Relaxed structures: ZrPt3Si2Ge2

In ZrPt3Si2Ge2, every Pt atom was replaced by Ru or Pd. Each began in the structure of ZrPt3Si2Ge2, and the atoms and the lattice relaxed within its symmetry.

ZrPt3Si2Ge2 (Pm), relaxed in r2SCAN (VASP):
{"group": "Pm", "cell": {"a": 5.78, "b": 3.749, "c": 6.296, "beta": 91.09}, "sites": [["Ge", "1a", 0.1838, 0, 0.597], ["Ge", "1a", 0.6824, 0, 0.895], ["Pt", "1a", 0.4983, 0, 0.2811], ["Pt", "1b", 0.0107, 0.5, 0.8295], ["Pt", "1b", 0.4884, 0.5, 0.6968], ["Si", "1b", 0.3459, 0.5, 0.0711], ["Si", "1b", 0.7811, 0.5, 0.4314], ["Zr", "1a", 0.0094, 0, 0.1982]]}

ZrPt3Si2Ge2 (Pm), relaxed in PBE (GPAW):
{"group": "Pm", "cell": {"a": 5.827, "b": 3.766, "c": 6.313, "beta": 90.94}, "sites": [["Ge", "1a", 0.1802, 0, 0.5959], ["Ge", "1a", 0.6809, 0, 0.8959], ["Pt", "1a", 0.5, 0, 0.2857], ["Pt", "1b", 0.0093, 0.5, 0.8293], ["Pt", "1b", 0.488, 0.5, 0.6942], ["Si", "1b", 0.3452, 0.5, 0.0735], ["Si", "1b", 0.7852, 0.5, 0.4299], ["Zr", "1a", 0.0112, 0, 0.1956]]}

ZrRu3Si2Ge2 (Pm), unstable to distortion according to a learned potential, relaxed in PBE (GPAW):
{"group": "Pm", "cell": {"a": 5.623, "b": 3.94, "c": 5.781, "beta": 91.36}, "sites": [["Ge", "1a", 0.1934, 0, 0.6358], ["Ge", "1a", 0.6459, 0, 0.8853], ["Ru", "1a", 0.5119, 0, 0.319], ["Ru", "1b", 0.4743, 0.5, 0.6815], ["Ru", "1b", 0.9796, 0.5, 0.8177], ["Si", "1b", 0.383, 0.5, 0.0971], ["Si", "1b", 0.7783, 0.5, 0.403], ["Zr", "1a", 0.0336, 0, 0.1606]]}

ZrPd3Si2Ge2 (Pm), relaxed in PBE (GPAW):
{"group": "Pm", "cell": {"a": 6.067, "b": 3.243, "c": 6.81, "beta": 91.52}, "sites": [["Ge", "1a", 0.17, 0, 0.5687], ["Ge", "1a", 0.6766, 0, 0.9275], ["Pd", "1a", 0.5014, 0, 0.3045], ["Pd", "1b", 0.0024, 0.5, 0.8152], ["Pd", "1b", 0.4936, 0.5, 0.6864], ["Si", "1b", 0.3399, 0.5, 0.0434], ["Si", "1b", 0.8058, 0.5, 0.4591], ["Zr", "1a", 0.0103, 0, 0.1952]]}

ZrRu3Si2Ge2 (Pm), held on the lattice of ZrPt3Si2Ge2, relaxed in r2SCAN (VASP):
{"group": "Pm", "cell": {"a": 5.78, "b": 3.749, "c": 6.296, "beta": 91.08}, "sites": [["Ge", "1a", 0.2101, 0, 0.6254], ["Ge", "1a", 0.6575, 0, 0.9034], ["Ru", "1a", 0.4924, 0, 0.3057], ["Ru", "1b", 0.4913, 0.5, 0.6922], ["Ru", "1b", 0.9949, 0.5, 0.8269], ["Si", "1b", 0.3777, 0.5, 0.0691], ["Si", "1b", 0.7502, 0.5, 0.4057], ["Zr", "1a", 0.0259, 0, 0.1717]]}

ZrRu3Si2Ge2 (Pm), held on the lattice of ZrPt3Si2Ge2, relaxed in PBE (GPAW):
{"group": "Pm", "cell": {"a": 5.827, "b": 3.767, "c": 6.312, "beta": 90.95}, "sites": [["Ge", "1a", 0.2065, 0, 0.6243], ["Ge", "1a", 0.6599, 0, 0.902], ["Ru", "1a", 0.4931, 0, 0.3072], ["Ru", "1b", 0.4901, 0.5, 0.691], ["Ru", "1b", 0.9943, 0.5, 0.8288], ["Si", "1b", 0.3756, 0.5, 0.07], ["Si", "1b", 0.7536, 0.5, 0.4049], ["Zr", "1a", 0.0269, 0, 0.1719]]}
